Tetragonal Cs2AuPI6 from first principles

This crystal was modelled from Cs2AuSbI6 (P4/mmm; itself made from CsPbCl3 by substitution) by replacing Sb by P.

How was it computed?
Structure relaxed by r2SCAN in our DFT code. Relaxed separately: PBEsol (VASP) and the machine-learned potential MACE-MPA-0.

Computing times, on virtual CPUs of a shared Intel Xeon (Granite Rapids) server
Method | k-points | One run
r2SCAN (our DFT code) | 5×5×3 | 2.4 min on 1 CPU
r2SCAN (VASP) | 5×5×3 | not given
PBEsol (VASP) | 5×5×3 | not given
MACE-MPA-0 | n/a | under 1 s on 1 CPU
One run is the wall time to compute the 10-atom cell from scratch, at fixed geometry with those k-points, plus any analysis of its bands, orbitals and charges, which differs between methods.

A machine-learned potential finds that this structure, once disturbed, distorts and gains at least 35 meV per atom. The formation energy's elemental references include the I2 molecule and orthorhombic P. The density of states is a broadened average over interpolated bands, and can be 20% or more from the value at the Fermi level itself.

Where are the atoms?
{"space_group": "P4/mmm (No. 123)", "abc_angstrom": [5.674, 5.674, 12.159], "angles": [90, 90, 90], "sites": [["P", "1d", 0.5, 0.5, 0.5], ["I", "2h", 0.5, 0.5, 0.2704], ["I", "2f", 0, 0.5, 0], ["I", "2e", 0, 0.5, 0.5], ["Cs", "2g", 0, 0, 0.2373], ["Au", "1c", 0.5, 0.5, 0]]}

What does the calculation predict?
Property | Method and value
Formation energy (eV/atom) | r2SCAN gives −0.864, PBEsol gives −0.830, MACE-MPA-0 gives −0.784
Volume per atom (Å³) | r2SCAN gives 39.14, PBEsol gives 36.70, MACE-MPA-0 gives 40.16
Bulk modulus (GPa) | MACE-MPA-0 gives 17
Density of states at E_F (states/eV per atom) | r2SCAN gives 0.30, PBEsol gives 0.28

It has no band gap in r2SCAN, and the states at the Fermi level are mainly I p and P p. With 7×7×4 k-points in place of 5×5×3, r2SCAN gives a density of states at E_F of 0.25 states/eV per atom.

What is known of its stability?
At 0 K, MACE-MPA-0 finds it unstable, with imaginary vibration at the zone centre (down to 162i cm⁻¹).